Relaxed structures: Ni3ZnSi2

In Ni3ZnSi2, every Zn atom was replaced by Cu, Ga or In. Each began in the structure of Ni3ZnSi2, and the atoms and the lattice relaxed within its symmetry.

Ni3ZnSi2 (P6/mmm), relaxed in AM05 (VASP):
{"group": "P6/mmm", "cell": {"a": 4.905, "c": 3.674}, "sites": [["Ni", "3f", 0, 0.5, 0], ["Si", "2d", "1/3", "2/3", 0.5], ["Zn", "1a", 0, 0, 0]]}

Ni3ZnSi2 (P6/mmm), relaxed in LDA (CP2K):
{"group": "P6/mmm", "cell": {"a": 4.857, "c": 3.656}, "sites": [["Ni", "3f", 0, 0.5, 0], ["Si", "2d", "1/3", "2/3", 0.5], ["Zn", "1a", 0, 0, 0]]}

Ni3CuSi2 (P6/mmm), relaxed in PBEsol (our DFT code):
{"group": "P6/mmm", "cell": {"a": 4.875, "c": 3.674}, "sites": [["Cu", "1a", 0, 0, 0], ["Ni", "3f", 0, 0.5, 0], ["Si", "2d", "1/3", "2/3", 0.5]]}

Ni3CuSi2 (P6/mmm), relaxed in AM05 (VASP):
{"group": "P6/mmm", "cell": {"a": 4.869, "c": 3.672}, "sites": [["Cu", "1a", 0, 0, 0], ["Ni", "3f", 0, 0.5, 0], ["Si", "2d", "1/3", "2/3", 0.5]]}

Ni3CuSi2 (P6/mmm), relaxed in LDA (CP2K):
{"group": "P6/mmm", "cell": {"a": 4.827, "c": 3.645}, "sites": [["Cu", "1a", 0, 0, 0], ["Ni", "3f", 0, 0.5, 0], ["Si", "2d", "1/3", "2/3", 0.5]]}

Ni3GaSi2 (P6/mmm), relaxed in PBEsol (our DFT code):
{"group": "P6/mmm", "cell": {"a": 4.88, "c": 3.742}, "sites": [["Ga", "1a", 0, 0, 0], ["Ni", "3f", 0, 0.5, 0], ["Si", "2d", "1/3", "2/3", 0.5]]}

Ni3GaSi2 (P6/mmm), relaxed in AM05 (VASP):
{"group": "P6/mmm", "cell": {"a": 4.872, "c": 3.74}, "sites": [["Ga", "1a", 0, 0, 0], ["Ni", "3f", 0, 0.5, 0], ["Si", "2d", "1/3", "2/3", 0.5]]}

Ni3GaSi2 (P6/mmm), relaxed in LDA (CP2K):
{"group": "P6/mmm", "cell": {"a": 4.833, "c": 3.717}, "sites": [["Ga", "1a", 0, 0, 0], ["Ni", "3f", 0, 0.5, 0], ["Si", "2d", "1/3", "2/3", 0.5]]}

Ni3InSi2 (P6/mmm), relaxed in PBEsol (our DFT code):
{"group": "P6/mmm", "cell": {"a": 5.077, "c": 3.679}, "sites": [["In", "1a", 0, 0, 0], ["Ni", "3f", 0, 0.5, 0], ["Si", "2d", "1/3", "2/3", 0.5]]}

Ni3InSi2 (P6/mmm), relaxed in AM05 (VASP):
{"group": "P6/mmm", "cell": {"a": 5.068, "c": 3.678}, "sites": [["In", "1a", 0, 0, 0], ["Ni", "3f", 0, 0.5, 0], ["Si", "2d", "1/3", "2/3", 0.5]]}

Ni3InSi2 (P6/mmm), relaxed in LDA (CP2K):
{"group": "P6/mmm", "cell": {"a": 5.032, "c": 3.65}, "sites": [["In", "1a", 0, 0, 0], ["Ni", "3f", 0, 0.5, 0], ["Si", "2d", "1/3", "2/3", 0.5]]}
